Tetragonal Ti5WIn2 from first principles

This crystal was derived from Ti5WZn2 (I4/mmm) by replacing Zn by In.

Method
r2SCAN: meta-GGA DFT, gave the structure
HSE06: hybrid DFT, relaxed for itself

Computing times, on virtual CPUs of a shared AMD EPYC server
Method | k-points | One run
r2SCAN | 8×8×8 | 68 s on 1 CPU
r2SCAN+SOC | 8×8×8 | 64 s on 2 CPUs
HSE06 | 7×7×7 | 38 s on 8 CPUs
One run is the wall time to compute the 8-atom cell from scratch, at fixed geometry with those k-points, plus any analysis of its bands, orbitals and charges, which differs between methods.

The resistivity is only the part that phonons cause in a perfect, ordered crystal, by the Boltzmann equation with harmonic phonons and no thermal expansion. In tests, half of 74 compounds measured 1.1 to 2 times r2SCAN's value, or 1.2 to 2.1 times PBEsol's, in part from their defects. A quarter measured more, carbides often several times as much, and a few about a third less than was computed. Spin-orbit coupling is left out, and can matter with W: in tests with Ta, W, Re, Ir and Pt, leaving it out put the resistivity 4 to 36% low. With a mean free path under about 3 nm a real metal's resistivity begins to saturate. That is left out, and may be why PBEsol puts titanium's and vanadium's about 25% high. Vanadium's is 60% high in r2SCAN, which makes its coupling too strong. The mean over directions is the inverse of the mean conductivity, and is near a polycrystal's value. HSE06 tends to make a metal's bands too wide and its moments too large, so a GGA is often nearer to measurement.

Properties
Formation energy (eV/atom): r2SCAN gives −0.187, HSE06 gives −0.150
Volume per atom (Å³): r2SCAN gives 17.70, HSE06 gives 17.62
Resistivity from phonons at 300 K (mean over directions), in μΩ cm: r2SCAN gives 91.2

It has no band gap in r2SCAN, and the states at the Fermi level are mainly Ti d. It has none in HSE06 either.

Stability
At 0 K, r2SCAN finds no imaginary vibration in a supercell of 216 atoms, though HSE06 finds it unstable, with imaginary vibration at the zone centre (down to 51i cm⁻¹).

Structure
The crystal is tetragonal (I4/mmm). Its primitive cell in POSCAR format:
Ti5WIn2
1.0
0 -4.6787 0
-4.6787 0 0
2.3393 -2.3393 -6.4686
Ti In W
5 2 1
Direct
0 0 0
0.6121 0.8879 0.7757
0.3879 0.1121 0.2243
0.1121 0.3879 0.7757
0.8879 0.6121 0.2243
0.2497 0.7503 0.5007
0.7503 0.2497 0.4993
0.5 0.5 0